Relaxed structures: Ti2TaMn

Films of Ti2TaMn with (110) faces were cut to different thicknesses. Each has the bulk's composition, and bare surfaces. Indices refer to the conventional cell of the ordered crystal (P4/mmm). The in-plane lattice was held at the bulk's, and all atoms relaxed.

The (110) surface of Ti2TaMn (P4/mmm), 4.2 Å film, relaxed in r2SCAN:
8
Lattice="6.8827 0 0 0 4.2226 0 0 0 15.0975" pbc="T T F"
Ti 2.027 2.111 6.538
Ti 4.855 2.111 6.538
Mn 3.441 0 6.645
Ta 0 0 6.7
Ta 0 2.111 8.398
Mn 3.441 2.111 8.452
Ti 2.027 0 8.56
Ti 4.855 0 8.56

The (110) surface of Ti2TaMn (P4/mmm), 4.2 Å film, relaxed in PBEsol:
8
Lattice="6.7717 0 0 0 4.195 0 0 0 15.0975" pbc="T T F"
Ti 1.983 2.098 6.528
Ti 4.789 2.098 6.528
Ta 0 0 6.7
Mn 3.386 0 6.662
Ta 0 2.098 8.398
Mn 3.386 2.098 8.435
Ti 1.983 0 8.57
Ti 4.789 0 8.57

The (110) surface of Ti2TaMn (P4/mmm), 8.4 Å film, relaxed in r2SCAN:
16
Lattice="6.8827 0 0 0 4.2226 0 0 0 19.2924" pbc="T T F"
Ti 2.038 2.111 6.541
Ti 4.845 2.111 6.541
Mn 3.441 0 6.585
Ta 0 0 6.656
Ti 1.99 0 8.583
Ti 4.893 0 8.583
Ta 0 2.111 8.565
Mn 3.441 2.111 8.567
Ta 0 0 10.727
Mn 3.441 0 10.726
Ti 1.99 2.111 10.709
Ti 4.893 2.111 10.709
Ta 0 2.111 12.637
Mn 3.441 2.111 12.707
Ti 2.038 0 12.752
Ti 4.845 0 12.752

The (110) surface of Ti2TaMn (P4/mmm), 8.4 Å film, relaxed in PBEsol:
16
Lattice="6.7717 0 0 0 4.195 0 0 0 19.2924" pbc="T T F"
Ti 1.997 2.098 6.539
Ti 4.775 2.098 6.539
Ta 0 0 6.648
Mn 3.386 0 6.625
Ta 0 2.098 8.55
Ti 1.935 0 8.589
Ti 4.836 0 8.589
Mn 3.386 2.098 8.569
Ta 0 0 10.743
Mn 3.386 0 10.724
Ti 1.935 2.098 10.704
Ti 4.836 2.098 10.704
Ta 0 2.098 12.644
Mn 3.386 2.098 12.668
Ti 1.997 0 12.753
Ti 4.775 0 12.753

The (110) surface of Ti2TaMn (P4/mmm), 12.6 Å film, relaxed in r2SCAN:
24
Lattice="6.8827 0 0 0 4.2226 0 0 0 23.4873" pbc="T T F"
Ti 2.038 2.111 6.523
Ti 4.844 2.111 6.523
Mn 3.441 0 6.569
Ta 0 0 6.673
Mn 3.441 2.111 8.544
Ti 2.01 0 8.575
Ti 4.873 0 8.575
Ta 0 2.111 8.55
Ta 0 0 10.661
Mn 3.441 0 10.687
Ti 2.011 2.111 10.702
Ti 4.872 2.111 10.702
Ti 2.011 0 12.786
Ti 4.872 0 12.786
Ta 0 2.111 12.827
Mn 3.441 2.111 12.8
Ta 0 0 14.937
Mn 3.441 0 14.943
Ti 2.01 2.111 14.912
Ti 4.873 2.111 14.912
Ta 0 2.111 16.814
Mn 3.441 2.111 16.918
Ti 2.038 0 16.964
Ti 4.844 0 16.964

The (110) surface of Ti2TaMn (P4/mmm), 12.6 Å film, relaxed in PBEsol:
24
Lattice="6.7717 0 0 0 4.195 0 0 0 23.4873" pbc="T T F"
Ti 1.997 2.098 6.537
Ti 4.774 2.098 6.537
Mn 3.386 0 6.623
Ta 0 0 6.679
Ti 1.957 0 8.596
Ti 4.815 0 8.596
Ta 0 2.098 8.56
Mn 3.386 2.098 8.559
Ta 0 0 10.683
Mn 3.386 0 10.697
Ti 1.962 2.098 10.71
Ti 4.809 2.098 10.71
Ti 1.962 0 12.777
Ti 4.809 0 12.777
Ta 0 2.098 12.805
Mn 3.386 2.098 12.79
Ta 0 0 14.928
Mn 3.386 0 14.928
Ti 1.957 2.098 14.891
Ti 4.815 2.098 14.891
Ta 0 2.098 16.808
Mn 3.386 2.098 16.864
Ti 1.997 0 16.951
Ti 4.774 0 16.951

The (110) surface of Ti2TaMn (P4/mmm), 16.8 Å film, relaxed in r2SCAN:
32
Lattice="6.8827 0 0 0 4.2226 0 0 0 27.6822" pbc="T T F"
Ti 2.039 2.111 6.507
Ti 4.843 2.111 6.507
Mn 3.441 0 6.555
Ta 0 0 6.653
Ta 0 2.111 8.535
Mn 3.441 2.111 8.529
Ti 2.006 0 8.564
Ti 4.877 0 8.564
Ta 0 0 10.666
Mn 3.441 0 10.666
Ti 2.01 2.111 10.686
Ti 4.873 2.111 10.686
Ti 2.02 0 12.781
Ti 4.863 0 12.781
Ta 0 2.111 12.804
Mn 3.441 2.111 12.779
Ta 0 0 14.878
Mn 3.441 0 14.903
Ti 2.02 2.111 14.901
Ti 4.863 2.111 14.901
Ti 2.01 0 16.996
Ti 4.873 0 16.996
Ta 0 2.111 17.016
Mn 3.441 2.111 17.017
Ta 0 0 19.147
Ti 2.006 2.111 19.119
Ti 4.877 2.111 19.119
Mn 3.441 0 19.154
Ta 0 2.111 21.029
Mn 3.441 2.111 21.127
Ti 2.039 0 21.175
Ti 4.843 0 21.175

The (110) surface of Ti2TaMn (P4/mmm), 16.8 Å film, relaxed in PBEsol:
32
Lattice="6.7717 0 0 0 4.195 0 0 0 27.6822" pbc="T T F"
Ti 1.998 2.098 6.538
Ti 4.774 2.098 6.538
Mn 3.386 0 6.622
Ta 0 0 6.675
Ti 1.952 0 8.599
Ti 4.82 0 8.599
Ta 0 2.098 8.561
Mn 3.386 2.098 8.561
Ta 0 0 10.699
Mn 3.386 0 10.691
Ti 1.961 2.098 10.706
Ti 4.811 2.098 10.706
Ti 1.973 0 12.786
Ti 4.799 0 12.786
Ta 0 2.098 12.801
Mn 3.386 2.098 12.786
Ta 0 0 14.881
Mn 3.386 0 14.896
Ti 1.973 2.098 14.896
Ti 4.799 2.098 14.896
Ti 1.961 0 16.977
Ti 4.811 0 16.977
Ta 0 2.098 16.983
Mn 3.386 2.098 16.992
Ta 0 0 19.121
Mn 3.386 0 19.122
Ti 1.952 2.098 19.083
Ti 4.82 2.098 19.083
Ta 0 2.098 21.007
Ti 1.998 0 21.144
Ti 4.774 0 21.144
Mn 3.386 2.098 21.06
